Relaxed structures: SnSi5Ge6

Shear strain was applied to SnSi5Ge6 between [110] and [001]. The strain is the decrease of the right angle between them, in hundredths of a radian. Indices refer to the conventional cell of the ordered crystal (P-4m2). Only the atoms relaxed in the strained cells.

SnSi5Ge6 (P-4m2), relaxed in PBE (GPAW):
{"group": "P-4m2", "cell": {"a": 4.034, "c": 17.128}, "sites": [["Ge", "2g", 0, 0.5, 0.0808], ["Ge", "2g", 0, 0.5, 0.4031], ["Ge", "2g", 0, 0.5, 0.7576], ["Si", "1a", 0, 0, 0], ["Si", "2e", 0, 0, 0.3234], ["Si", "2f", 0.5, 0.5, 0.1616], ["Sn", "1c", 0.5, 0.5, 0.5]]}

SnSi5Ge6 (P-4m2), +1.12% shear strain between [110] and [001], relaxed in PBE (GPAW):
{"group": "C2", "cell": {"a": 5.706, "b": 5.705, "c": 17.128, "beta": 90.64}, "sites": [["Ge", "4c", 0.2485, 0.751, 0.5969], ["Ge", "4c", 0.2493, 0.2506, 0.7576], ["Ge", "4c", 0.2497, 0.7506, 0.9192], ["Si", "2a", 0, 0.9995, 0], ["Si", "4c", 0.0004, 0.4994, 0.1616], ["Si", "4c", 0.0013, 0.9998, 0.3234], ["Sn", "2b", 0, 0.4978, 0.5]]}

SnSi5Ge6 (P-4m2), +2.25% shear strain between [110] and [001], relaxed in PBE (GPAW):
{"group": "C2", "cell": {"a": 5.706, "b": 5.705, "c": 17.129, "beta": 91.29}, "sites": [["Ge", "4c", 0.247, 0.752, 0.5968], ["Ge", "4c", 0.2487, 0.2511, 0.7576], ["Ge", "4c", 0.2495, 0.7512, 0.9192], ["Si", "2a", 0, 0.999, 0], ["Si", "4c", 0.0009, 0.4988, 0.1616], ["Si", "4c", 0.0025, 0.9997, 0.3234], ["Sn", "2b", 0, 0.4955, 0.5]]}

SnSi5Ge6 (P-4m2), +3.38% shear strain between [110] and [001], relaxed in PBE (GPAW):
{"group": "C2", "cell": {"a": 5.706, "b": 5.705, "c": 17.13, "beta": 91.94}, "sites": [["Ge", "4c", 0.2455, 0.7529, 0.5968], ["Ge", "4c", 0.248, 0.2517, 0.7576], ["Ge", "4c", 0.2492, 0.7518, 0.9192], ["Si", "2a", 0, 0.9985, 0], ["Si", "4c", 0.0013, 0.4982, 0.1616], ["Si", "4c", 0.0039, 0.9996, 0.3234], ["Sn", "2b", 0, 0.4932, 0.5]]}
